Relaxed structures: Mn2CoAl

In Mn2CoAl, one Al atom in 8 was replaced by Li or Sb. All runs used one cell of 32 atoms, in which the atoms and the lattice relaxed.

Li substituting for Al in Mn2CoAl (F-43m), 1 in 8, spin-polarized, relaxed in r2SCAN:
{"group": "F-43m", "cell": {"a": 11.761}, "sites": [["Al", "4b", 0, 0, 0.5], ["Al", "24g", 0.0044, 0.25, 0.25], ["Co", "16e", 0.1241, 0.1241, 0.3759], ["Co", "16e", 0.1268, 0.1268, 0.8732], ["Li", "4a", 0, 0, 0], ["Mn", "4c", 0.25, 0.25, 0.25], ["Mn", "4d", 0.25, 0.25, 0.75], ["Mn", "16e", 0.1173, 0.1173, 0.1173], ["Mn", "16e", 0.1277, 0.1277, 0.6277], ["Mn", "24f", 0, 0, 0.2546]]}

Li substituting for Al in Mn2CoAl (F-43m), 1 in 8, spin-polarized, relaxed in PBEsol (doubtful):
{"group": "F-43m", "cell": {"a": 11.275}, "sites": [["Al", "4b", 0, 0, 0.5], ["Al", "24g", 0.0002, 0.25, 0.25], ["Co", "16e", 0.1246, 0.1246, 0.8754], ["Co", "16e", 0.1247, 0.1247, 0.3753], ["Li", "4a", 0, 0, 0], ["Mn", "4c", 0.25, 0.25, 0.25], ["Mn", "4d", 0.25, 0.25, 0.75], ["Mn", "16e", 0.1223, 0.1223, 0.1223], ["Mn", "16e", 0.1248, 0.1248, 0.6248], ["Mn", "24f", 0, 0, 0.2491]]}

Sb substituting for Al in Mn2CoAl (F-43m), 1 in 8, spin-polarized, relaxed in r2SCAN:
{"group": "F-43m", "cell": {"a": 11.907}, "sites": [["Al", "4b", 0, 0, 0.5], ["Al", "24g", 0.0015, 0.25, 0.75], ["Co", "16e", 0.1256, 0.1256, 0.3744], ["Co", "16e", 0.1266, 0.1266, 0.8734], ["Mn", "4c", 0.25, 0.25, 0.25], ["Mn", "4d", 0.25, 0.25, 0.75], ["Mn", "16e", 0.1251, 0.1251, 0.6251], ["Mn", "16e", 0.129, 0.129, 0.129], ["Mn", "24f", 0, 0, 0.2518], ["Sb", "4a", 0, 0, 0]]}

Sb substituting for Al in Mn2CoAl (F-43m), 1 in 8, spin-polarized, relaxed in PBEsol (doubtful):
{"group": "F-43m", "cell": {"a": 11.364}, "sites": [["Al", "4b", 0, 0, 0.5], ["Al", "24g", 0.0002, 0.25, 0.25], ["Co", "16e", 0.1252, 0.1252, 0.3748], ["Co", "16e", 0.1273, 0.1273, 0.8727], ["Mn", "4c", 0.25, 0.25, 0.25], ["Mn", "4d", 0.25, 0.25, 0.75], ["Mn", "16e", 0.1249, 0.1249, 0.6249], ["Mn", "16e", 0.1276, 0.1276, 0.1276], ["Mn", "24f", 0, 0, 0.2539], ["Sb", "4a", 0, 0, 0]]}
